Tetragonal HfTaO4 from first principles

This crystal was modelled from HfZrO4 (P4/mmm; itself made from ZrO2 by substitution) by replacing Zr by Ta.

Method
We optimised the atoms and lattice with plane-wave PBEsol in VASP, keeping the symmetry. For comparison we relaxed it with the machine-learned potential SevenNet-0.

Computing times, on virtual CPUs of a shared server
Method | k-points | One run
PBEsol (VASP) | 10×10×7 | 62 s on 1 CPU
MS2 (VASP) | 10×10×7 | 5.4 min on 1 CPU
SevenNet-0 | n/a | under 1 s on 1 CPU
One run is the wall time to compute the 6-atom cell from scratch, at fixed geometry with those k-points, plus any analysis of its bands, orbitals and charges, which differs between methods.

The density of states is a broadened average over interpolated bands, and can be 20% or more from the value at the Fermi level itself.

Structure
Tetragonal, P4/mmm (No. 123), with a = 3.547 Å, c = 4.933 Å
O 4i (0, 1/2, 0.255)
Ta 1d (1/2, 1/2, 1/2)
Hf 1a (0, 0, 0)

Properties
Property | PBEsol | SevenNet-0
Formation energy (eV/atom) | −3.012 | −2.927
Volume per atom (Å³) | 10.34 | 10.71
Bulk modulus (GPa) | n/a | 256
Density of states at E_F (states/eV per atom) | 0.72 | n/a
Highest phonon at Γ (cm⁻¹) | 586 | 573

It has no band gap in PBEsol, and the states at the Fermi level are mainly Ta d.

Stability
At 0 K, PBEsol finds it unstable, with imaginary vibration at the zone centre (down to 104i cm⁻¹).